Trigonal LiInAsI from first principles

This crystal was built from AgInAsI (R3m; itself made from HgTe by substitution) by replacing Ag by Li.

We optimised the atoms and lattice with plane-wave LDA in VASP, keeping the symmetry. We then ran r2SCAN (GPAW) on the result. For comparison we relaxed it with the machine-learned potential PET-OMat-S.

Computing times, on virtual CPUs of a shared server
Method | k-points | One run
LDA (VASP) | 7×7×7 | not given
r2SCAN (GPAW) | 7×7×7 | 13 min on 2 CPUs
PET-OMat-S | n/a | under 1 s on 1 CPU
One run is the wall time to compute the 4-atom cell from scratch, at fixed geometry with those k-points, plus any analysis of its bands, orbitals and charges, which differs between methods.

Spin-orbit coupling is left out of the properties listed below, though the crystal holds I. The formation energy's elemental references include the I2 molecule.

The crystal is trigonal (R3m). Its primitive cell in extended XYZ format, in Å:
4
Lattice="1.181 -3.5089 -2.1375 0 0 -4.2751 6.5146 3.4948 2.1375" pbc="T T T"
As 1.294 -0.867 -2.138
Li 3.676 -0.065 -2.138
In 0.18 0.061 0
I 5.061 -0.901 -4.275

Li has 1 As at 2.51 and 3 I at 2.68 Å; In has 3 As at 2.58 and 1 I at 2.97 Å.

At 0 K, LDA finds no imaginary vibration at the zone centre.

Property | Method and value
Band gap (eV) | LDA gives 0.66, r2SCAN gives 1.17
Formation energy (eV/atom) | LDA gives −0.722, PET-OMat-S gives −0.669
Volume per atom (Å³) | LDA gives 28.84, PET-OMat-S gives 31.66
Bulk modulus (GPa) | LDA gives 34, PET-OMat-S gives 26
Harmonic-mean electron mass (m_e) | LDA gives 0.072
Harmonic-mean hole mass (m_e) | LDA gives 0.16
Shear modulus (GPa) | LDA gives 13, PET-OMat-S gives 13
Debye temperature from elasticity (K) | LDA gives 183, PET-OMat-S gives 181
Highest TO phonon at Γ (cm⁻¹) | LDA gives 371, PET-OMat-S gives 326

In LDA the gap is direct; the valence edge is mainly As p; the conduction edge is mainly In s, As s and As p.